Relaxed structures: Pt2Au3

Hydrostatic pressure was applied to Pt2Au3. The atoms and the lattice relaxed at each pressure.

Pt2Au3 (R-3m), relaxed in r2SCAN (VASP):
{"group": "R-3m", "cell": {"a": 2.843, "c": 35.481}, "sites": [["Au", "3a", 0, 0, 0], ["Au", "6c", 0, 0, 0.2008], ["Pt", "6c", 0, 0, 0.3995]]}

Pt2Au3 (R-3m), relaxed in PBEsol (VASP):
{"group": "R-3m", "cell": {"a": 2.82, "c": 35.101}, "sites": [["Au", "3a", 0, 0, 0], ["Au", "6c", 0, 0, 0.2007], ["Pt", "6c", 0, 0, 0.3995]]}

Pt2Au3 (R-3m), relaxed in rMS-RPBEl (VASP):
{"group": "R-3m", "cell": {"a": 2.82, "c": 35.192}, "sites": [["Au", "3a", 0, 0, 0], ["Au", "6c", 0, 0, 0.2008], ["Pt", "6c", 0, 0, 0.3995]]}

Pt2Au3 (R-3m), at 2 GPa, relaxed in r2SCAN (VASP):
{"group": "R-3m", "cell": {"a": 2.835, "c": 35.34}, "sites": [["Au", "3a", 0, 0, 0], ["Au", "6c", 0, 0, 0.2008], ["Pt", "6c", 0, 0, 0.3995]]}

Pt2Au3 (R-3m), at 2 GPa, relaxed in PBEsol (VASP):
{"group": "R-3m", "cell": {"a": 2.812, "c": 34.984}, "sites": [["Au", "3a", 0, 0, 0], ["Au", "6c", 0, 0, 0.2007], ["Pt", "6c", 0, 0, 0.3995]]}

Pt2Au3 (R-3m), at 2 GPa, relaxed in rMS-RPBEl (VASP):
{"group": "R-3m", "cell": {"a": 2.812, "c": 35.067}, "sites": [["Au", "3a", 0, 0, 0], ["Au", "6c", 0, 0, 0.2008], ["Pt", "6c", 0, 0, 0.3995]]}

Pt2Au3 (R-3m), at 4 GPa, relaxed in r2SCAN (VASP):
{"group": "R-3m", "cell": {"a": 2.827, "c": 35.219}, "sites": [["Au", "3a", 0, 0, 0], ["Au", "6c", 0, 0, 0.2007], ["Pt", "6c", 0, 0, 0.3995]]}

Pt2Au3 (R-3m), at 4 GPa, relaxed in PBEsol (VASP):
{"group": "R-3m", "cell": {"a": 2.804, "c": 34.875}, "sites": [["Au", "3a", 0, 0, 0], ["Au", "6c", 0, 0, 0.2007], ["Pt", "6c", 0, 0, 0.3996]]}

Pt2Au3 (R-3m), at 4 GPa, relaxed in rMS-RPBEl (VASP):
{"group": "R-3m", "cell": {"a": 2.805, "c": 34.949}, "sites": [["Au", "3a", 0, 0, 0], ["Au", "6c", 0, 0, 0.2007], ["Pt", "6c", 0, 0, 0.3995]]}

Pt2Au3 (R-3m), at 8 GPa, relaxed in r2SCAN (VASP):
{"group": "R-3m", "cell": {"a": 2.812, "c": 34.987}, "sites": [["Au", "3a", 0, 0, 0], ["Au", "6c", 0, 0, 0.2007], ["Pt", "6c", 0, 0, 0.3996]]}

Pt2Au3 (R-3m), at 8 GPa, relaxed in PBEsol (VASP):
{"group": "R-3m", "cell": {"a": 2.79, "c": 34.671}, "sites": [["Au", "3a", 0, 0, 0], ["Au", "6c", 0, 0, 0.2006], ["Pt", "6c", 0, 0, 0.3996]]}

Pt2Au3 (R-3m), at 8 GPa, relaxed in rMS-RPBEl (VASP):
{"group": "R-3m", "cell": {"a": 2.79, "c": 34.73}, "sites": [["Au", "3a", 0, 0, 0], ["Au", "6c", 0, 0, 0.2007], ["Pt", "6c", 0, 0, 0.3996]]}
